Crystal record: Ir2Au2Ga3Al3 (Pm)

The starting structure is that of Pt2Al3 (P-3m1), with Pt replaced by equal parts of Ir and Au and half of the Al replaced by Ga in one ordered arrangement.

How was it computed?
The geometry is from LDA (VASP, 450 eV cutoff) under symmetry constraints. Values from the machine-learned potential PET-MAD-S 1.6 follow a separate relaxation.

Computing times, on virtual CPUs of a shared server
Method | k-points | One run
LDA (VASP) | 6×8×4 | 4.3 min on 2 CPUs
rSCAN (VASP) | 6×8×4 | 3.4 min on 8 CPUs
PET-MAD-S 1.6 | n/a | under 1 s on 1 CPU
One run is the wall time to compute the 10-atom cell from scratch, at fixed geometry with those k-points, plus any analysis of its bands, orbitals and charges, which differs between methods.

The density of states is a broadened average over interpolated bands, and can be 20% or more from the value at the Fermi level itself.

Where are the atoms?
The crystal is monoclinic (Pm). Its primitive cell in POSCAR format:
Ir2Au2Ga3Al3
1.0
-0.1311 0 -5.177
0 -4.2295 0
-7.3518 0 -0.0001
Al Ga Ir Au
3 3 2 2
Direct
0.9961 0 0.5002
0.6366 0.5 0.6537
0.3339 0 0.8114
0.0062 0.5 0.9993
0.6603 0 0.1869
0.3672 0.5 0.3523
0.8574 0.5 0.3335
0.1496 0.5 0.6708
0.1832 0 0.1602
0.8096 0 0.8316

What does the calculation predict?
Formation energy (eV/atom): LDA gives −0.516, PET-MAD-S 1.6 gives −0.539
Volume per atom (Å³): LDA gives 16.10, PET-MAD-S 1.6 gives 16.52
Bulk modulus (GPa): PET-MAD-S 1.6 gives 134
Density of states at E_F (states/eV per atom): LDA gives 0.21

It has no band gap in LDA.

What is known of its stability?
At 0 K, PET-MAD-S 1.6 finds no imaginary vibration in a supercell of 40 atoms.